Relaxed structures from a DFT study of interstitial Na in ZrSiO4 (I41/amd)

They can include metastable forms and reference structures, such as a clean host or a free molecule. Learned potentials proposed many of the starting structures, and made any amorphous part.

A periodic cell (NaO168Si42Zr42, charge -1, atomic moments summing to 1.6 μB), relaxed in r2SCAN:
253
Lattice="-13.2452 0 5.988 -6.6226 -13.2452 0 3.3113 3.3113 14.9701" pbc="T T T"
O -4.524 -8.298 0.323
Si -3.309 -4.969 0.751
O -6.61 -12.824 1.17
O -6.617 -10.393 1.171
O -9.918 -12.816 1.81
O -3.297 -6.197 1.813
O -3.291 -3.755 1.826
Si -6.615 -11.61 2.245
Si -6.525 -5.127 2.244
Zr -3.279 -1.663 2.232
O -7.825 -8.303 2.664
O -5.392 -8.298 2.674
O -1.201 -1.658 2.668
O -5.335 -1.6 2.67
Na -8.149 -3.314 2.939
O -12.017 -11.581 3.316
O -7.834 -11.612 3.316
O -7.75 -5.284 3.312
O -5.33 -5.039 3.323
Zr -9.928 -11.614 3.739
Si -6.612 -8.307 3.745
Si -6.536 -1.508 3.744
Zr -10.023 -5.071 3.758
Zr -3.273 -4.975 3.755
O -9.923 -9.562 4.179
O -9.937 -7.156 4.162
O -3.29 -7.069 4.17
O -3.287 -2.886 4.167
O -9.925 -2.847 4.153
O -3.297 -0.447 4.175
O -6.68 -2.841 4.69
O -13.236 -9.483 4.816
O -6.622 -9.532 4.809
O -13.248 -7.055 4.822
O 0.008 -0.445 4.816
O -6.575 -7.118 4.853
O -6.512 -0.383 4.888
Zr -6.622 -11.603 5.242
Si -9.927 -8.343 5.248
Zr -13.259 -4.964 5.234
Zr -6.608 -5.014 5.228
Si -3.302 -1.671 5.24
Si -9.939 -1.64 5.224
Zr -13.236 -11.551 5.257
O -17.773 -11.567 5.667
O -15.326 -11.579 5.668
O -11.15 -11.59 5.674
O -8.708 -11.614 5.674
O -11.178 -4.991 5.693
O -8.716 -4.975 5.65
O -4.508 -4.964 5.665
O -2.069 -4.971 5.673
O -15.329 -8.278 6.313
O -11.147 -8.314 6.322
O -8.709 -8.317 6.321
O -4.516 -8.293 6.318
O -11.148 -1.663 6.313
O -4.53 -1.689 6.306
O -2.088 -1.661 6.316
O -8.707 -1.62 6.295
Si -16.551 -11.585 6.734
Si -9.93 -11.6 6.742
Zr -13.239 -8.268 6.74
Zr -6.613 -8.29 6.737
Si -9.926 -4.972 6.727
Si -3.296 -4.968 6.737
Zr -13.234 -1.664 6.732
Zr -6.624 -1.646 6.738
O -6.619 -3.74 7.127
O -13.241 -10.363 7.172
O -6.624 -10.378 7.161
O -13.249 -6.192 7.167
O -6.614 -6.186 7.158
O -13.242 -3.75 7.164
O -6.626 0.439 7.19
O -0.003 0.43 7.165
O -16.546 -10.372 7.814
O -9.93 -10.383 7.818
O -9.918 -6.191 7.806
O -3.302 -6.188 7.808
O -9.919 -3.749 7.799
O -3.297 -3.75 7.811
O -9.931 0.437 7.804
O -3.321 0.425 7.813
Si -13.246 -11.582 8.248
Zr -16.551 -8.283 8.235
Zr -9.926 -8.284 8.235
Zr -3.305 -8.281 8.232
Si -13.229 -4.97 8.232
Si -6.614 -4.953 8.215
Zr -9.93 -1.656 8.221
Zr -3.312 -1.662 8.234
Si -0.009 1.652 8.234
O -14.458 -8.282 8.662
O -12.019 -8.274 8.663
O -7.838 -8.277 8.657
O -5.399 -8.276 8.656
O -12.01 -1.661 8.662
O -7.84 -1.66 8.653
O -5.406 -1.658 8.655
O -1.229 -1.655 8.656
O -18.641 -11.603 9.303
O -14.465 -11.578 9.318
O -12.026 -11.579 9.319
O -14.441 -4.973 9.311
O -12.006 -4.97 9.299
O -7.831 -4.952 9.291
O -5.395 -4.949 9.289
O -1.233 1.656 9.301
O 1.206 1.658 9.306
Zr -16.556 -11.593 9.731
Si -13.238 -8.279 9.734
Si -6.619 -8.274 9.727
Zr -9.92 -4.968 9.72
Zr -3.302 -4.969 9.723
Si -13.23 -1.662 9.73
Si -6.623 -1.652 9.73
Si -0.011 -1.645 9.728
Zr -3.317 1.652 9.739
O -9.927 -2.877 10.149
O -9.929 -0.438 10.15
O -16.551 -9.506 10.158
O -9.93 -9.501 10.158
O -9.922 -7.059 10.153
O -3.308 -7.054 10.151
O -3.319 -2.876 10.159
O -3.321 -0.439 10.158
O -13.239 -9.498 10.806
O -6.628 -9.491 10.8
O -13.237 -7.06 10.806
O -6.615 -7.051 10.793
O -13.237 -2.88 10.8
O -6.621 -2.871 10.802
O -6.625 -0.432 10.801
O -0.025 -0.426 10.796
Si -16.545 -8.287 11.23
Si -9.926 -8.278 11.226
Si -3.308 -8.274 11.223
Zr -13.226 -4.968 11.228
Zr -6.615 -4.964 11.218
Si -9.932 -1.657 11.221
Si -3.324 -1.657 11.231
Zr -6.624 1.658 11.242
Zr -0.019 1.661 11.225
O -17.776 -11.596 11.649
O -11.139 -4.963 11.645
O -8.703 -4.965 11.643
O -4.529 -4.979 11.638
O -2.089 -4.969 11.643
O -15.337 -11.589 11.66
O -4.535 1.641 11.665
O -2.104 1.644 11.662
O 2.038 1.659 11.66
O -15.325 -8.286 12.3
O -11.146 -8.276 12.295
O -8.706 -8.273 12.296
O -4.529 -8.282 12.293
O -11.152 -1.657 12.294
O -8.714 -1.652 12.292
O -4.542 -1.652 12.305
O -2.108 -1.652 12.307
Zr -13.234 -8.276 12.726
Zr -6.616 -8.274 12.721
Si -9.921 -4.96 12.718
Si -3.311 -4.974 12.711
Zr -13.244 -1.657 12.723
Zr -6.63 -1.656 12.732
Zr -0.018 -1.643 12.729
Si -3.318 1.644 12.741
Si -9.938 1.656 12.726
O -13.228 -6.176 13.146
O -6.61 -6.185 13.138
O -6.619 -3.75 13.146
O -13.235 -3.741 13.143
O -0.007 0.441 13.148
O -13.23 -10.368 13.154
O -6.629 -10.363 13.152
O -6.622 0.435 13.157
O -16.571 -10.367 13.793
O -9.933 -10.366 13.794
O -9.925 -6.176 13.79
O -3.309 -6.195 13.786
O -3.319 -3.753 13.771
O -9.923 -3.738 13.786
O -9.944 0.435 13.793
O -3.316 0.431 13.826
Zr -9.921 -8.262 14.218
Zr -3.3 -8.291 14.215
Si -13.235 -4.956 14.219
Si -6.617 -4.972 14.219
Zr -9.94 -1.65 14.219
Zr -3.323 -1.664 14.226
Si -6.618 1.657 14.232
Si 0.006 1.659 14.219
O -7.824 -8.26 14.634
O -5.388 -8.281 14.642
O -14.457 -8.241 14.635
O -12.018 -8.24 14.637
O -12.037 -1.653 14.643
O -7.851 -1.661 14.634
O -5.409 -1.686 14.664
O -1.228 -1.633 14.659
O -7.84 -4.985 15.284
O -5.394 -4.979 15.287
O -14.46 -4.949 15.283
O -12.017 -4.941 15.289
O -5.411 1.648 15.313
O -1.2 1.648 15.297
O -7.872 1.687 15.262
O 1.233 1.656 15.286
Si -6.61 -8.282 15.712
Si -13.238 -8.209 15.708
Zr -9.926 -4.953 15.714
Zr -3.305 -5.013 15.698
Si -6.647 -1.676 15.728
Zr -9.952 1.658 15.721
Zr -3.294 1.709 15.724
O -16.558 -9.489 16.135
O -9.877 -9.434 16.1
O -9.936 -7.024 16.147
O -9.952 -2.867 16.136
O -3.203 -2.943 16.076
O -9.969 -0.436 16.134
O -3.356 -0.488 16.26
O -13.251 -9.394 16.795
O -6.611 -7.069 16.788
O -13.235 -6.989 16.775
O -13.265 -2.862 16.789
O -6.674 -2.924 16.766
O -6.653 -0.467 16.797
Si -9.922 -8.25 17.211
Zr -6.616 -4.989 17.223
Zr -13.239 -4.938 17.218
Si -9.981 -1.649 17.211
Zr -6.719 1.768 17.198
O -8.714 -4.97 17.639
O -11.153 -4.941 17.645
O -8.8 1.654 17.618
O -4.442 1.983 17.645
O -15.337 -8.263 18.286
O -11.136 -8.256 18.291
O -8.797 -1.659 18.307
O -11.206 -1.65 18.274
Zr -13.236 -8.254 18.701
Si -9.931 -4.953 18.711
Si -9.983 1.654 18.711
O -13.232 -6.172 19.134
O -13.255 -3.734 19.149
O -6.672 2.924 19.16
O -9.965 0.44 19.789
O -9.945 2.874 19.782
Si -13.239 -4.961 20.212
O -12.032 -1.655 20.632

A periodic cell (NaO168Si42Zr42, atomic moments summing to 0.8 μB), relaxed in r2SCAN:
253
Lattice="-13.2452 0 5.988 -6.6226 -13.2452 0 3.3113 3.3113 14.9701" pbc="T T T"
O -4.532 -8.259 0.326
Si -3.314 -4.956 0.744
O -6.942 -12.72 1.175
O -6.68 -10.307 1.162
O -9.943 -12.794 1.82
O -3.306 -6.172 1.821
O -3.324 -3.74 1.819
Si -6.768 -11.497 2.245
Si -6.624 -4.951 2.249
Zr -3.331 -1.647 2.239
O -7.844 -8.264 2.678
O -5.402 -8.26 2.668
O -1.249 -1.706 2.684
O -5.412 -1.644 2.671
O -12.035 -11.585 3.312
O -7.843 -4.958 3.32
O -5.404 -4.964 3.321
O -7.89 -11.477 3.386
Si -6.618 -8.271 3.743
Zr -9.935 -4.971 3.743
Zr -3.312 -4.955 3.744
Si -6.627 -1.654 3.747
Zr -9.963 -11.582 3.753
O -9.95 -9.498 4.165
O -9.937 -7.063 4.168
O -3.312 -7.049 4.173
O -9.947 -2.88 4.166
O -3.325 -2.872 4.17
O -3.312 -0.428 4.169
O -13.23 -9.502 4.807
O -6.592 -9.5 4.808
O -13.245 -7.065 4.811
O -6.622 -7.058 4.821
O -6.608 -2.876 4.814
O -6.622 -0.432 4.816
O -0.019 -0.431 4.793
Zr -13.218 -11.589 5.226
Zr -6.628 -11.593 5.244
Si -9.937 -8.283 5.241
Zr -13.245 -4.984 5.239
Zr -6.62 -4.965 5.243
Si -3.306 -1.652 5.238
Si -9.928 -1.669 5.252
O -15.291 -11.481 5.598
O -11.145 -11.591 5.67
O -8.708 -11.597 5.684
O -11.15 -4.996 5.662
O -8.712 -4.987 5.662
O -4.527 -4.97 5.667
O -2.09 -4.962 5.666
O -17.754 -11.641 5.792
O -15.335 -8.271 6.304
O -11.153 -8.292 6.315
O -8.71 -8.297 6.304
O -4.531 -8.267 6.319
O -11.137 -1.663 6.332
O -8.684 -1.708 6.298
O -4.521 -1.65 6.314
O -2.079 -1.658 6.303
Si -9.927 -11.599 6.747
Si -16.415 -11.499 6.738
Zr -13.244 -8.294 6.735
Zr -6.621 -8.277 6.736
Si -9.931 -5.013 6.734
Si -3.308 -4.968 6.74
Zr -13.355 -1.753 6.723
Zr -6.603 -1.658 6.745
O -13.255 -3.821 7.144
O -13.241 -10.376 7.165
O -6.614 -10.372 7.156
O -13.245 -6.231 7.166
O -6.623 -6.192 7.166
O -6.608 -3.755 7.163
O -6.616 0.439 7.162
O 0.012 0.435 7.154
Na -11.594 0.133 7.482
O -9.931 -10.381 7.816
O -16.501 -10.31 7.823
O -9.931 -6.233 7.803
O -3.308 -6.188 7.813
O -9.923 -3.822 7.827
O -3.304 -3.749 7.811
O -3.303 0.427 7.815
O -9.622 0.521 7.806
Si -13.228 -11.592 8.241
Zr -9.936 -8.298 8.238
Zr -3.313 -8.274 8.238
Zr -16.553 -8.242 8.241
Si -13.247 -5.012 8.236
Si -6.617 -4.972 8.238
Zr -9.825 -1.753 8.247
Zr -3.284 -1.662 8.232
Si 0.005 1.654 8.23
O -12.04 -1.661 8.639
O -14.464 -8.281 8.667
O -12.024 -8.296 8.665
O -7.841 -8.287 8.655
O -5.4 -8.277 8.663
O -7.755 -1.672 8.659
O -5.346 -1.653 8.669
O -1.201 -1.655 8.652
O -18.674 -11.641 9.178
O -12.005 -11.599 9.305
O -14.422 -11.546 9.348
O -14.465 -4.983 9.31
O -12.028 -4.997 9.308
O -7.835 -4.972 9.312
O -5.396 -4.97 9.309
O -1.214 1.654 9.302
O 1.221 1.659 9.305
Zr -16.508 -11.57 9.729
Si -13.243 -8.282 9.736
Si -6.623 -8.277 9.729
Zr -9.933 -4.983 9.73
Zr -3.309 -4.964 9.73
Si -13.25 -1.668 9.719
Si -6.56 -1.654 9.743
Si 0.016 -1.655 9.726
Zr -3.305 1.648 9.737
O -9.93 -0.43 10.136
O -16.564 -9.489 10.164
O -9.934 -9.507 10.162
O -9.935 -7.067 10.156
O -3.299 -7.058 10.168
O -9.904 -2.889 10.173
O -3.292 -2.878 10.161
O -3.287 -0.437 10.161
O -13.237 -9.495 10.817
O -6.623 -9.497 10.8
O -13.246 -7.061 10.808
O -6.624 -7.059 10.802
O -13.231 -2.879 10.804
O -6.586 -2.873 10.813
O -6.592 -0.432 10.811
O 0.013 -0.435 10.797
Si -16.559 -8.269 11.234
Si -9.942 -8.283 11.228
Si -3.3 -8.277 11.241
Zr -13.243 -4.971 11.229
Zr -6.623 -4.963 11.229
Si -3.3 -1.657 11.231
Si -9.925 -1.644 11.218
Zr -6.608 1.66 11.237
Zr -0.003 1.657 11.228
O -17.777 -11.588 11.617
O -2.091 -4.957 11.649
O -15.34 -11.583 11.653
O -11.153 -4.97 11.651
O -8.712 -4.974 11.652
O -4.529 -4.964 11.652
O -4.53 1.656 11.653
O -2.094 1.659 11.653
O 2.087 1.673 11.656
O -15.339 -8.274 12.304
O -11.161 -8.276 12.302
O -8.724 -8.276 12.299
O -4.532 -8.275 12.302
O -4.52 -1.65 12.303
O -2.084 -1.654 12.305
O -11.147 -1.645 12.29
O -8.707 -1.637 12.295
Si -16.571 -11.585 12.714
Zr -13.249 -8.274 12.726
Zr -6.643 -8.271 12.717
Si -9.933 -4.964 12.722
Si -3.309 -4.956 12.722
Zr -13.234 -1.658 12.715
Zr -6.615 -1.652 12.726
Zr 0.003 -1.653 12.722
Si -3.314 1.661 12.725
O -6.651 -10.362 13.142
O -6.633 -6.175 13.142
O -13.24 -3.745 13.149
O -6.626 -3.739 13.149
O -0.033 0.44 13.138
O -13.253 -10.367 13.157
O -13.247 -6.185 13.152
O -6.629 0.441 13.156
O -16.572 -10.366 13.79
O -9.954 -10.362 13.792
O -9.937 -6.18 13.797
O -3.305 -6.177 13.791
O -9.932 -3.741 13.789
O -3.31 -3.735 13.793
O -9.947 0.443 13.788
O -3.325 0.442 13.796
Zr -9.944 -8.272 14.217
Zr -3.364 -8.258 14.224
Si -13.243 -4.964 14.222
Si -6.626 -4.959 14.219
Zr -9.926 -1.651 14.216
Zr -3.31 -1.642 14.223
Si -6.636 1.659 14.229
Si -0.062 1.66 14.209
O -7.866 -8.277 14.647
O -5.45 -8.227 14.604
O -12.011 -1.654 14.64
O -7.841 -1.649 14.647
O -5.403 -1.649 14.647
O -1.223 -1.647 14.646
O -14.47 -8.281 14.65
O -12.034 -8.276 14.653
O -14.462 -4.968 15.295
O -12.025 -4.967 15.295
O -7.845 -4.961 15.292
O -5.406 -4.953 15.29
O 1.132 1.645 15.293
O -7.858 1.66 15.297
O -5.42 1.661 15.303
O -1.276 1.666 15.284
Si -13.253 -8.279 15.725
Si -6.643 -8.268 15.712
Zr -9.934 -4.96 15.714
Zr -3.313 -4.928 15.712
Si -6.622 -1.65 15.72
Zr -9.94 1.659 15.723
Zr -3.336 1.664 15.724
O -9.943 -9.492 16.137
O -9.937 -7.051 16.139
O -9.932 -2.87 16.138
O -3.314 -2.856 16.144
O -9.933 -0.429 16.144
O -3.317 -0.422 16.147
O -16.547 -9.494 16.153
O -13.259 -9.498 16.8
O -13.255 -7.059 16.797
O -6.63 -7.05 16.785
O -13.239 -2.874 16.786
O -6.622 -2.87 16.791
O -6.627 -0.431 16.791
Si -9.943 -8.273 17.205
Zr -13.246 -4.964 17.215
Zr -6.624 -4.961 17.213
Si -9.933 -1.653 17.213
Zr -6.632 1.655 17.228
O -11.156 -4.973 17.642
O -8.716 -4.962 17.633
O -8.719 1.666 17.65
O -4.542 1.657 17.652
O -15.338 -8.279 18.325
O -11.162 -8.283 18.268
O -11.154 -1.663 18.283
O -8.714 -1.657 18.286
Zr -13.242 -8.279 18.709
Si -9.932 -4.97 18.708
Si -9.94 1.667 18.722
O -13.274 -6.187 19.144
O -13.246 -3.746 19.13
O -6.604 2.88 19.161
O -9.963 0.421 19.764
O -9.937 2.881 19.804
Si -13.249 -4.96 20.209
O -12.031 -1.655 20.627

A periodic cell (NaO64Si16Zr16, charge +1), relaxed in r2SCAN:
97
Lattice="6.6226 -6.6226 5.988 6.6226 6.6226 5.988 -6.6226 -6.6226 5.988" pbc="T T T"
Na 1.604 0.061 2.202
O 1.209 -1.874 2.681
O -1.227 -1.699 2.659
Si -0.02 -1.732 3.745
Zr 3.377 1.713 3.762
O 3.218 -0.442 4.098
O 3.373 -2.883 4.172
O 0.033 -0.437 4.735
O -0.049 -2.897 4.856
Zr 0.014 -4.98 5.238
Si 3.291 -1.635 5.22
O -2.069 -4.915 5.614
O 2.099 1.656 5.63
O -4.531 -5.009 5.75
O 2.094 -4.961 5.666
O 4.526 -4.97 5.654
O 4.528 1.649 5.662
O 2.077 -1.667 6.296
O 4.518 -1.588 6.284
Si 3.314 -4.96 6.741
Si -3.227 -4.945 6.73
Zr -0.007 -1.663 6.74
Zr 6.612 -1.623 6.72
Si 3.298 1.656 6.733
Zr 6.557 4.897 6.712
O 6.525 -3.687 7.116
O 6.605 2.853 7.131
O -0.013 -6.194 7.163
O 6.48 -6.133 7.211
O -0.001 -3.748 7.176
O 6.633 0.437 7.156
O -3.071 -6.174 7.793
O 3.317 -6.181 7.811
O -3.268 -3.74 7.817
O 3.314 -3.733 7.806
O 3.29 0.439 7.806
O 3.298 2.88 7.799
Zr -3.174 -8.416 8.236
Zr 3.307 -8.271 8.236
Si 0.002 -4.972 8.232
Si 6.48 -4.832 8.232
Zr 3.302 -1.648 8.233
Si 6.627 1.651 8.23
O 1.242 -8.27 8.647
O -1.174 -8.306 8.658
O 5.387 -1.66 8.659
O 7.834 -1.663 8.652
O -1.226 -1.644 8.665
O 1.215 -1.637 8.658
O 7.788 -4.852 9.244
O 1.216 -4.977 9.308
O -1.197 -4.947 9.335
O 5.403 1.654 9.286
O 7.848 1.667 9.3
O 5.339 -4.87 9.351
Si 0.047 -8.286 9.732
Zr 3.276 -4.958 9.744
Si 6.614 -1.66 9.724
Si -0.002 -1.644 9.731
Zr 9.939 1.636 9.745
Zr 3.317 1.661 9.723
O 3.296 -9.5 10.155
O 3.312 -7.056 10.153
O 3.24 -2.865 10.182
O 9.933 -2.864 10.159
O 3.322 -0.422 10.169
O 9.924 -0.431 10.157
O 0.029 -9.504 10.791
O 0.009 -7.056 10.787
O 0.005 -2.874 10.802
O 6.628 -2.874 10.808
O -0.003 -0.445 10.833
O 6.616 -0.44 10.798
Zr -0.006 -11.586 11.227
Si 3.309 -8.277 11.226
Zr 0.008 -4.978 11.227
Zr 6.62 -4.964 11.225
Si 3.289 -1.636 11.244
Si 9.918 -1.643 11.226
O 2.088 -4.978 11.666
O 4.536 -4.998 11.663
O 2.088 -8.28 12.298
O 4.531 -8.264 12.297
O 4.537 -1.721 12.293
O 11.138 -1.661 12.292
O 8.708 -1.647 12.296
O 2.096 -1.557 12.367
Si 3.318 -5.015 12.722
Zr 6.641 -1.661 12.707
O 6.639 -6.191 13.131
O 6.641 -3.755 13.151
O 3.301 -6.21 13.806
O 3.336 -3.793 13.795
Zr 3.302 -8.277 14.217
Si 6.635 -4.98 14.221
O 5.409 -4.985 15.29
O 7.845 -4.983 15.312

A periodic cell (NaO64Si16Zr16, charge -1, atomic moments summing to 1.5 μB), relaxed in r2SCAN:
97
Lattice="6.6226 -6.6226 5.988 6.6226 6.6226 5.988 -6.6226 -6.6226 5.988" pbc="T T T"
O -1.21 -1.596 2.67
O 1.232 -1.608 2.664
Si 0.011 -1.578 3.728
Zr 3.34 1.634 3.71
O 3.365 -2.817 4.12
O 3.312 -0.411 4.167
O 0.004 -2.774 4.803
O 0.029 -0.371 4.802
Zr -0.107 -4.831 5.227
Si 3.33 -1.636 5.224
O 2.127 1.678 5.646
O -4.566 -4.962 5.656
O -2.165 -4.934 5.65
O 4.575 -4.91 5.665
O 2.143 -4.708 5.673
O 4.569 1.675 5.665
O 2.118 -1.652 6.303
O 4.555 -1.636 6.28
Si -3.359 -4.945 6.728
Si 3.355 -4.87 6.73
Zr 0.015 -1.639 6.72
Zr 6.636 -1.649 6.721
Si 3.339 1.672 6.724
Zr 6.677 4.968 6.75
O 0.113 -6.167 7.099
O 6.637 -6.174 7.148
O -0.036 -3.715 7.182
O 6.657 -3.73 7.16
O 6.628 0.436 7.157
O 6.714 2.871 7.171
O 3.297 -6.164 7.723
O -3.326 -6.167 7.791
O -3.34 -3.727 7.79
O 3.385 -3.711 7.849
O 3.334 0.448 7.786
O 3.325 2.881 7.808
Zr -3.297 -8.264 8.219
Zr 3.33 -8.272 8.22
Si 0.039 -4.976 8.204
Si 6.643 -4.957 8.221
Zr 3.315 -1.63 8.22
Si 6.661 1.647 8.242
O 1.236 -8.268 8.633
O 5.393 -1.7 8.59
O -1.192 -1.641 8.632
O -1.206 -8.24 8.661
O 1.239 -1.647 8.655
O 7.848 -1.601 8.733
O -1.184 -5.03 9.275
O 5.419 -4.974 9.287
O 7.86 -4.953 9.294
O 1.252 -4.946 9.284
O 7.852 1.566 9.345
O 5.398 1.722 9.261
Si 0.026 -8.264 9.715
Zr 3.336 -4.95 9.724
Si 0.016 -1.652 9.718
Si 6.547 -1.671 9.714
Zr 3.325 1.672 9.722
Zr 10.005 1.73 9.698
O 3.309 -9.475 10.147
O 3.315 -7.042 10.136
O 10.06 -2.938 10.104
O 3.333 -0.432 10.142
O 3.324 -2.867 10.159
O 10.113 -0.507 10.194
O 0.027 -9.485 10.783
O 0.044 -7.05 10.794
O 0.012 -2.881 10.778
O 6.594 -2.891 10.777
O 6.37 -0.461 10.773
O 0.011 -0.443 10.799
Zr 0.012 -11.588 11.206
Si 3.319 -8.256 11.217
Zr 0.029 -4.963 11.215
Zr 6.651 -4.95 11.228
Si 10.102 -1.788 11.217
Si 3.321 -1.645 11.22
Na 8.334 -0.037 11.165
O 2.113 -4.973 11.638
O 4.55 -4.961 11.646
O 8.812 -1.775 12.231
O 2.105 -8.256 12.3
O 4.541 -8.25 12.284
O 11.247 -1.753 12.332
O 4.504 -1.68 12.323
O 2.095 -1.63 12.276
Si 3.329 -4.96 12.715
Zr 6.577 -1.694 12.728
O 6.668 -6.197 13.139
O 6.661 -3.776 13.142
O 3.334 -6.171 13.793
O 3.309 -3.728 13.77
Zr 3.338 -8.262 14.213
Si 6.674 -4.986 14.209
O 5.466 -4.975 15.279
O 7.885 -4.981 15.28

A periodic cell (NaO64Si16Zr16, charge +1), relaxed in HSE06:
97
Lattice="6.6226 -6.6226 5.988 6.6226 6.6226 5.988 -6.6226 -6.6226 5.988" pbc="T T T"
Na 1.656 0.189 1.496
O 1.216 -1.612 2.642
O -1.223 -1.707 2.662
Si 0.003 -1.646 3.733
Zr 3.355 1.684 3.745
O 3.316 -0.436 4.126
O 3.323 -2.862 4.162
O 0.039 -2.856 4.81
O -0.026 -0.418 4.798
Zr 0.03 -4.95 5.22
Si 3.309 -1.632 5.235
O -2.042 -4.853 5.588
O 4.501 -4.923 5.629
O 2.097 1.654 5.621
O 2.094 -4.967 5.661
O 4.523 1.669 5.658
O -4.498 -5.017 5.785
O 2.093 -1.631 6.308
O 4.527 -1.628 6.306
Si 3.309 -4.953 6.739
Si -3.16 -4.884 6.728
Zr 0.001 -1.643 6.734
Zr 6.623 -1.63 6.735
Si 3.295 1.663 6.727
Zr 6.51 4.877 6.708
O 6.564 -3.709 7.14
O 6.625 0.443 7.145
O 6.627 2.86 7.143
O -0.014 -6.17 7.156
O 6.32 -6.127 7.171
O 0.007 -3.734 7.159
O 3.326 -6.17 7.813
O -3.008 -6.127 7.797
O -3.252 -3.709 7.828
O 3.305 -3.734 7.809
O 3.297 0.453 7.81
O 3.284 2.88 7.804
Zr 3.298 -8.266 8.244
Si 0.003 -4.952 8.229
Si 6.472 -4.884 8.24
Zr 3.31 -1.642 8.234
Si 6.625 1.646 8.227
Zr -3.198 -8.368 8.26
O 7.836 -1.638 8.648
O -1.18 -8.309 8.66
O 1.233 -8.253 8.65
O 5.401 -1.653 8.658
O -1.216 -1.628 8.662
O 1.218 -1.631 8.66
O 7.809 -5.017 9.183
O 1.217 -4.966 9.307
O -1.19 -4.922 9.34
O 5.405 1.662 9.282
O 7.843 1.66 9.3
O 5.353 -4.853 9.379
Si 0.036 -8.275 9.736
Zr 3.28 -4.95 9.748
Si 0.002 -1.632 9.733
Si 6.622 -1.647 9.728
Zr 9.931 1.648 9.74
Zr 3.32 1.665 9.715
O 9.903 -2.865 10.149
O 3.277 -9.49 10.153
O 3.323 -7.053 10.15
O 3.272 -2.856 10.158
O 3.338 -0.418 10.171
O 9.932 -0.431 10.158
O 0.031 -9.488 10.807
O 0.003 -7.054 10.798
O -0.011 -2.862 10.806
O 6.657 -2.867 10.803
O -0.004 -0.436 10.842
O 6.612 -0.431 10.806
Zr -0.043 -11.561 11.222
Si 3.312 -8.269 11.228
Zr 0.004 -4.975 11.216
Zr 6.615 -4.957 11.241
Si 9.898 -1.652 11.22
Si 3.308 -1.646 11.235
O 2.092 -4.963 11.656
O 4.53 -4.961 11.674
O 2.099 -8.26 12.307
O 4.533 -8.275 12.298
O 4.535 -1.708 12.306
O 11.115 -1.686 12.296
O 2.096 -1.611 12.326
O 8.702 -1.629 12.306
Si 3.31 -4.977 12.729
Zr 6.636 -1.643 12.713
O 6.638 -6.17 13.146
O 6.651 -3.743 13.151
O 3.31 -6.18 13.811
O 3.307 -3.762 13.813
Zr 3.312 -8.253 14.22
Si 6.639 -4.959 14.229
O 5.412 -4.953 15.297
O 7.837 -4.968 15.335

A periodic cell (NaO64Si16Zr16, net moment 1 μB), relaxed in HSE06:
97
Lattice="6.6226 -6.6226 5.988 6.6226 6.6226 5.988 -6.6226 -6.6226 5.988" pbc="T T T"
O 1.205 -1.64 2.649
O -1.24 -1.702 2.687
Si 0.001 -1.653 3.734
Zr 3.356 1.68 3.74
O 3.308 -0.42 4.149
O 3.321 -2.87 4.184
O 0.033 -2.86 4.819
O -0.019 -0.421 4.801
Zr 0.028 -4.955 5.222
Si 3.308 -1.63 5.235
O 4.497 -4.918 5.623
O -2.047 -4.848 5.589
O 2.092 1.661 5.626
O 2.088 -4.965 5.667
O 4.519 1.664 5.656
O -4.501 -5.011 5.784
O 2.093 -1.631 6.313
O 4.526 -1.624 6.31
Si -3.167 -4.869 6.731
Si 3.309 -4.95 6.735
Zr 0.001 -1.643 6.734
Zr 6.625 -1.628 6.728
Si 3.295 1.663 6.725
Zr 6.525 4.886 6.721
O 6.568 -3.686 7.146
O 6.621 2.817 7.134
O -0.012 -6.162 7.154
O 6.312 -6.087 7.164
O 0.001 -3.731 7.164
O 6.626 0.419 7.155
Na -4.968 -6.464 7.481
O 3.323 -6.162 7.814
O -3.004 -6.09 7.804
O -3.257 -3.687 7.822
O 3.31 -3.731 7.804
O 3.296 0.452 7.808
O 3.286 2.874 7.806
Zr -3.214 -8.36 8.247
Zr 3.311 -8.265 8.227
Si 0.002 -4.95 8.233
Si 6.478 -4.868 8.237
Zr 3.311 -1.642 8.234
Si 6.623 1.631 8.227
O -1.145 -8.29 8.652
O 1.259 -8.252 8.659
O 5.396 -1.65 8.663
O -1.215 -1.623 8.658
O 1.219 -1.631 8.655
O 7.833 -1.64 8.651
O 7.812 -5.011 9.183
O 1.223 -4.965 9.302
O -1.186 -4.92 9.345
O 5.402 1.649 9.285
O 7.836 1.646 9.307
O 5.359 -4.847 9.38
Si 0.05 -8.269 9.734
Zr 3.283 -4.955 9.746
Si 0.004 -1.63 9.732
Si 6.619 -1.647 9.731
Zr 3.318 1.667 9.717
Zr 9.929 1.66 9.728
O 3.28 -2.861 10.149
O 9.897 -2.863 10.15
O 3.28 -9.494 10.156
O 3.326 -7.051 10.152
O 3.332 -0.421 10.168
O 9.917 -0.427 10.153
O 0.036 -9.486 10.805
O 0.017 -7.05 10.803
O -0.01 -2.871 10.782
O 6.654 -2.872 10.799
O 0.005 -0.419 10.817
O 6.609 -0.429 10.805
Zr -0.045 -11.566 11.227
Si 3.315 -8.27 11.224
Zr 0.006 -4.961 11.229
Zr 6.617 -4.956 11.239
Si 3.313 -1.653 11.234
Si 9.884 -1.646 11.222
O 2.099 -4.976 11.649
O 4.532 -4.973 11.671
O 2.102 -8.263 12.304
O 4.538 -8.273 12.293
O 4.553 -1.703 12.283
O 11.076 -1.667 12.304
O 2.112 -1.643 12.322
O 8.675 -1.629 12.297
Si 3.312 -4.991 12.729
Zr 6.625 -1.643 12.729
O 6.639 -6.17 13.148
O 6.648 -3.748 13.15
O 3.308 -6.203 13.801
O 3.315 -3.804 13.823
Zr 3.309 -8.252 14.227
Si 6.64 -4.959 14.231
O 5.415 -4.959 15.299
O 7.843 -4.961 15.329
